Relaxed structures: HfZrGe2O8

In HfZrGe2O8, one Ge atom in 4 (site 1 of 2) was replaced by Si, In or Bi. All runs used one cell of 24 atoms, in which the atoms and the lattice relaxed.

In substituting for Ge (site 1 of 2) in HfZrGe2O8 (I-4), 1 in 4, spin-polarized, relaxed in PBE (VASP):
24
Lattice="-2.5008 -2.4952 5.3243 2.5008 2.4952 5.3243 -5.0025 4.9913 0" pbc="T T T"
O -1.231 0.9 0.858
O -3.681 4.071 0.906
In -5.002 2.496 2.67
Zr -2.501 4.991 2.718
O -0.855 1.157 3.531
O -4.074 4.047 3.646
O -1.558 -1.197 4.423
O -3.444 1.197 4.423
O -1.633 3.741 4.466
O -3.37 6.241 4.466
Hf 0.005 0.065 5.317
Ge -7.435 2.511 5.332
Ge -2.57 2.481 5.332
Hf -0.006 4.926 5.317
O -1.271 1.595 6.182
O -3.823 3.416 6.23
O -0.946 4.063 7.019
O -4.057 5.919 7.019
O -1.163 -0.866 7.102
O -3.839 0.867 7.102
Zr 0 2.495 7.935
Ge -2.501 0 7.964
O -1.647 1.338 8.855
O -3.43 3.44 8.971

Bi substituting for Ge (site 1 of 2) in HfZrGe2O8 (I-4), 1 in 4, spin-polarized, relaxed in PBE (VASP):
24
Lattice="-2.5123 -2.4936 5.3539 2.5123 2.4936 5.3539 -5.0611 5.0238 0" pbc="T T T"
O -1.214 0.933 0.842
O -3.756 4.057 0.932
Zr -2.54 5.015 2.72
O -0.878 1.158 3.535
O -4.097 4.09 3.697
O -1.539 -1.233 4.442
O -3.503 1.252 4.442
O -1.643 3.776 4.509
O -3.436 6.254 4.509
Hf -0.033 0.098 5.334
Hf 0.015 4.908 5.334
Ge -7.513 2.525 5.366
Ge -2.591 2.517 5.366
O -1.316 1.579 6.196
O -3.835 3.479 6.286
O 0.886 0.97 7.043
O -0.904 4.036 7.043
O -1.164 -0.882 7.153
O -3.878 0.9 7.153
Ge -2.521 0.009 7.981
Zr -0.009 2.503 8.025
Bi -2.54 5.015 7.996
O -1.653 1.354 8.889
O -3.494 3.446 9.051
